Relaxed structures: Ge2Sb2Te5

One point defect at a time was put into Ge2Sb2Te5: Sb-on-Ge antisite (site 1 of 2); Sb vacancy (site 2 of 2); Te vacancy (site 3 of 5). The perfect cell has 36 atoms. Its lattice was held, and the atoms relaxed.

Ge2Sb2Te5 (Cm), relaxed in PBE (our DFT code):
{"group": "Cm", "cell": {"a": 13.679, "b": 6.121, "c": 9.653, "beta": 134.1}, "sites": [["Ge", "2a", 0.0761, 0, 0.3585], ["Ge", "2a", 0.4891, 0, 0.976], ["Sb", "2a", 0.1785, 0.5, 0.7894], ["Sb", "2a", 0.3117, 0, 0.2013], ["Te", "2a", 0.0077, 0, 0.0152], ["Te", "2a", 0.1055, 0.5, 0.4106], ["Te", "2a", 0.2191, 0, 0.8167], ["Te", "2a", 0.3102, 0.5, 0.2161], ["Te", "2a", 0.4022, 0, 0.6163]]}

Ge2Sb2Te5 (Cm), relaxed in PBEsol (CP2K):
{"group": "Cm", "cell": {"a": 13.524, "b": 6.1, "c": 9.553, "beta": 134.66}, "sites": [["Ge", "2a", 0.0828, 0, 0.3639], ["Ge", "2a", 0.4856, 0, 0.9775], ["Sb", "2a", 0.1864, 0.5, 0.8004], ["Sb", "2a", 0.3158, 0, 0.2065], ["Te", "2a", 0.0025, 0, 0.0049], ["Te", "2a", 0.1129, 0.5, 0.4112], ["Te", "2a", 0.2077, 0, 0.8038], ["Te", "2a", 0.3095, 0.5, 0.2225], ["Te", "2a", 0.3967, 0, 0.6093]]}

A neutral Sb-on-Ge antisite (site 1 of 2) in Ge2Sb2Te5 (Cm), 36-atom cell, relaxed in PBE (our DFT code):
36
Lattice="6.8767 6.1206 6.7749 6.8767 -6.1206 6.7749 6.9905 -6.1206 -6.9041" pbc="T T T"
Sb 8.398 -3.058 -3.006
Te 8.425 -6.121 -2.849
Te 11.206 -9.161 -1.45
Te 11.206 -3.08 -1.45
Ge 13.662 -9.192 -0.123
Te 7.02 -3.117 -0.059
Ge 13.662 -3.049 -0.123
Te 0.097 0 -0.002
Sb 6.811 0 0.019
Te 9.701 -6.121 1.239
Ge 9.426 -3.074 1.326
Te 9.739 0 1.269
Ge 2.484 0 1.372
Te 12.546 -9.182 2.478
Te 12.546 -3.059 2.478
Te 5.603 0 2.706
Sb 12.402 -6.121 2.775
Sb 12.467 0 2.843
Sb 5.514 -3.067 2.857
Sb 15.275 -3.063 3.769
Sb 8.296 -6.121 3.885
Te 15.305 -6.121 3.899
Sb 8.394 0 3.946
Te 8.39 -3.065 3.99
Te 8.39 3.065 3.99
Te 11.111 -6.121 5.382
Te 11.19 0 5.433
Te 13.897 -3.004 6.715
Te 6.972 0 6.771
Ge 13.652 0 6.824
Te 9.694 -3.057 8.1
Ge 16.303 -3.047 8.101
Ge 9.359 0 8.126
Te 9.694 3.057 8.1
Te 12.469 0 9.384
Sb 12.391 -3.054 9.632

A neutral Sb-on-Ge antisite (site 1 of 2) in Ge2Sb2Te5 (Cm), 36-atom cell, relaxed in PBEsol (CP2K):
36
Lattice="6.7749 6.1002 6.7344 6.7749 -6.1002 6.7344 6.8145 -6.1002 -6.7894" pbc="T T T"
Sb 8.25 -3.051 -2.915
Te 8.321 -6.1 -2.712
Te 10.927 -9.147 -1.324
Te 10.927 -3.054 -1.324
Ge 13.432 -9.159 0.037
Te 6.798 -3.114 -0.043
Ge 13.432 -3.041 0.037
Sb 6.683 0 0.074
Te 9.518 -6.1 1.185
Te 9.585 0 1.223
Ge 9.279 -3.065 1.291
Ge 2.498 0 1.307
Te 12.218 -9.152 2.604
Te 12.218 -3.049 2.604
Sb 12.253 -6.1 2.783
Sb 5.468 -3.055 2.846
Te 5.404 0 2.758
Sb 12.322 0 2.833
Sb 15.024 -3.049 3.819
Sb 8.16 -6.1 3.858
Sb 8.274 0 3.921
Te 15.085 -6.1 3.967
Te 8.277 -3.055 4.033
Te 8.277 3.055 4.033
Te 10.854 -6.1 5.408
Te 10.947 0 5.448
Te 6.795 -6.1 6.732
Te 13.572 -2.986 6.691
Te 6.782 0 6.718
Ge 13.454 0 6.849
Te 9.53 -3.049 7.96
Ge 16.053 -3.035 8.026
Ge 9.262 0 7.995
Te 9.53 3.049 7.96
Te 12.175 0 9.388
Sb 12.242 -3.046 9.58

A neutral Sb vacancy (site 2 of 2) in Ge2Sb2Te5 (Cm), 36-atom cell, relaxed in PBE (our DFT code):
35
Lattice="6.8767 6.1206 6.7749 6.8767 -6.1206 6.7749 6.9905 -6.1206 -6.9041" pbc="T T T"
Te 8.32 -6.121 -2.907
Sb 8.602 -3.067 -2.876
Te 11.278 -8.83 -1.49
Te 11.278 -3.411 -1.49
Te 7.121 -3.039 -0.119
Ge 13.864 -9.228 0.07
Ge 13.864 -3.014 0.07
Te 9.759 -6.121 1.226
Ge 9.475 -2.956 1.376
Ge 2.395 0 1.382
Te 9.356 0 1.852
Te 5.391 0 2.287
Te 12.555 -9.194 2.506
Te 12.555 -3.047 2.506
Sb 12.378 -6.121 2.59
Sb 5.664 -2.969 2.9
Sb 12.167 0 2.868
Sb 8.318 -6.121 3.91
Te 15.342 -6.121 3.892
Sb 15.479 -3.053 3.899
Te 8.372 -3.02 3.976
Te 8.372 3.02 3.976
Te 11.149 -6.121 5.29
Te 11.185 0 5.543
Ge 13.595 -6.121 6.621
Te 13.998 -3.081 6.656
Te 6.958 0 6.712
Ge 13.613 0 6.764
Te 9.625 -3.082 8.029
Te 9.625 3.082 8.029
Ge 9.266 0 8.131
Ge 16.352 -3.164 8.151
Te 12.483 0 9.338
Sb 12.54 -3.152 9.675
Te 13.711 0 13.469

A neutral Sb vacancy (site 2 of 2) in Ge2Sb2Te5 (Cm), 36-atom cell, relaxed in PBEsol (CP2K):
35
Lattice="6.7749 6.1002 6.7344 6.7749 -6.1002 6.7344 6.8145 -6.1002 -6.7894" pbc="T T T"
Te 8.113 -6.1 -2.797
Sb 8.387 -3.055 -2.816
Te 10.963 -8.572 -1.332
Te 10.963 -3.628 -1.332
Te 6.826 -3.037 -0.059
Ge 6.846 0 0.075
Ge 13.498 -9.249 0.159
Ge 13.498 -2.952 0.159
Ge 2.593 0 1.148
Te 9.55 -6.1 1.195
Ge 9.32 -2.936 1.312
Te 9.066 0 1.903
Te 5.258 0 2.42
Sb 12.336 -6.1 2.454
Te 12.193 -9.147 2.648
Te 12.193 -3.054 2.648
Sb 12.188 0 2.706
Sb 5.616 -3.017 2.915
Sb 8.333 -6.1 3.921
Sb 15.162 -3.045 3.918
Te 15.095 -6.1 3.972
Te 8.306 -2.987 4.052
Te 8.306 2.987 4.052
Te 10.891 -6.1 5.384
Te 10.862 0 5.428
Te 20.172 -6.1 6.569
Te 6.862 0 6.607
Te 13.601 -3.064 6.676
Ge 13.271 0 6.759
Te 9.501 -3.048 7.95
Te 9.501 3.048 7.95
Ge 16.095 -3.164 8.047
Ge 9.338 0 8.018
Te 12.143 0 9.38
Sb 12.391 -3.083 9.65

A neutral Te vacancy (site 3 of 5) in Ge2Sb2Te5 (Cm), 36-atom cell, relaxed in PBE (our DFT code):
35
Lattice="6.8767 6.1206 6.7749 6.8767 -6.1206 6.7749 6.9905 -6.1206 -6.9041" pbc="T T T"
Sb 8.381 -3.067 -2.983
Te 8.464 -6.121 -2.886
Te 11.186 -9.389 -1.458
Te 11.186 -2.852 -1.458
Ge 13.566 -8.93 -0.08
Ge 13.566 -3.311 -0.08
Te 6.968 -3.058 -0.088
Ge 6.789 0 0.155
Te 9.639 0 1.198
Te 9.646 -6.121 1.321
Ge 9.345 -3.013 1.312
Ge 2.895 0 1.562
Te 12.494 -9.149 2.502
Te 12.494 -3.092 2.502
Te 5.461 0 2.655
Sb 12.552 0 2.674
Sb 12.544 -6.121 2.846
Sb 5.45 -3.089 2.8
Sb 15.258 -3.053 3.792
Sb 8.486 -6.121 3.912
Sb 8.618 0 3.95
Te 15.304 -6.121 3.95
Te 8.292 -3.038 3.952
Te 8.292 3.038 3.952
Te 11.264 0 5.187
Te 11.132 -6.121 5.346
Te 13.845 -3.062 6.687
Te 7.013 0 6.77
Ge 13.798 0 6.932
Te 9.621 -3.059 8.065
Ge 16.222 -3.108 8.087
Te 9.621 3.059 8.065
Ge 9.461 0 8.287
Te 12.435 0 9.342
Sb 12.327 -3.031 9.574

A neutral Te vacancy (site 3 of 5) in Ge2Sb2Te5 (Cm), 36-atom cell, relaxed in PBEsol (CP2K):
35
Lattice="6.7749 6.1002 6.7344 6.7749 -6.1002 6.7344 6.8145 -6.1002 -6.7894" pbc="T T T"
Sb 8.236 -3.054 -2.893
Te 8.33 -6.1 -2.716
Te 10.929 -9.445 -1.345
Te 10.929 -2.755 -1.345
Te 6.778 -3.047 -0.074
Ge 13.343 -8.951 0.047
Ge 13.343 -3.249 0.047
Ge 6.692 0 0.174
Te 9.499 0 1.173
Te 9.496 -6.1 1.294
Ge 9.228 -3.024 1.291
Ge 2.819 0 1.506
Te 12.18 -9.126 2.603
Te 12.18 -3.075 2.603
Te 5.342 0 2.702
Sb 12.363 0 2.737
Sb 5.412 -3.072 2.779
Sb 12.322 -6.1 2.868
Sb 15.011 -3.046 3.842
Sb 8.281 -6.1 3.92
Sb 8.416 0 3.923
Te 15.074 -6.1 4.007
Te 8.188 -3.034 3.997
Te 8.188 3.034 3.997
Te 11.021 0 5.265
Te 10.889 -6.1 5.404
Te 13.553 -3.054 6.661
Te 6.783 0 6.703
Ge 13.557 0 6.896
Te 9.463 -3.053 7.921
Te 9.463 3.053 7.921
Ge 16.003 -3.076 8.025
Ge 9.307 0 8.151
Te 12.164 0 9.319
Sb 12.187 -3.029 9.513
